Relaxed structures: Hf3Zr2V3N8

The amount of C in Hf3Zr2V3N8 was varied, by putting it in place of one N atom (site 3 of 8) in cells of 48 and 16 atoms. In each cell the atoms and the lattice relaxed.

C substituting for N (site 3 of 8) in Hf3Zr2V3N8 (R3m), 4.17% C, spin-polarized, relaxed in PBEsol (doubtful: the cells may differ in a second way, such as a distortion that only some of them made, so their differences needn't come from the stated change):
48
Lattice="-4.6772 -2.7004 -0.0004 4.6767 -2.6996 0.0002 1.5602 0.9008 19.9399" pbc="T T T"
V 0.001 -5.198 0.123
V -1.384 -2.8 0.123
V 1.383 -2.801 0.122
N -3.059 -1.834 1.13
N 3.06 -1.833 1.13
N 0 -1.732 1.13
Zr 0 -3.6 2.48
Zr -1.559 -0.9 2.457
Zr 1.559 -0.9 2.457
N -1.571 -2.693 3.864
N 1.57 -2.693 3.865
N 0 -0.013 3.865
Hf 1.553 -4.497 5.184
Hf 0 -1.806 5.184
Hf 3.123 -1.797 5.185
C -0.001 -3.6 6.433
N -1.559 -0.9 6.451
N 1.559 -0.9 6.451
V -1.387 -2.801 7.666
V 1.382 -2.802 7.666
V 4.676 -2.5 7.666
N -3.073 -1.823 8.68
N 3.072 -1.826 8.68
N 0.002 -1.749 8.68
V -0.003 -3.601 9.73
V -1.552 -0.902 9.775
V 1.561 -0.893 9.775
N -1.556 -2.7 10.928
N 1.559 -2.699 10.927
N 4.678 -2.697 10.928
Hf 1.558 -4.497 12.222
Hf 0.002 -1.802 12.222
Hf 3.121 -1.798 12.223
N 0.001 -3.599 13.484
N -1.558 -0.899 13.482
N 1.56 -0.9 13.482
Zr -1.557 -2.7 14.886
Zr 1.558 -2.7 14.886
Zr 4.678 -2.697 14.887
N -3.118 -1.804 16.301
N -0.003 -1.798 16.301
N 3.123 -1.797 16.302
Hf -0.006 -3.603 17.58
Hf -1.553 -0.904 17.577
Hf 1.559 -0.892 17.577
N -1.558 -2.7 18.849
N 1.559 -2.7 18.798
N 0.001 0.001 18.849

C substituting for N (site 3 of 8) in Hf3Zr2V3N8 (R3m), 12.5% C, relaxed in PBEsol (doubtful: the cell's symmetry or starting geometry may have kept it from a lower structure):
16
Lattice="1.5576 2.6979 0 -1.5576 2.6979 0 0 -1.7986 19.9592" pbc="T T T"
V 0 0 0.088
N 0 3.597 1.143
Zr 0 1.799 2.439
N 0 0 3.825
Hf 0 3.597 5.187
C 0 1.799 6.504
V 0 0 7.619
N 0 3.597 8.766
V 0 1.799 9.747
N 0 0 10.957
Hf 0 3.597 12.23
N 0 1.799 13.508
Zr 0 0 14.912
N 0 3.597 16.316
Hf 0 1.799 17.595
N 0 0 18.858
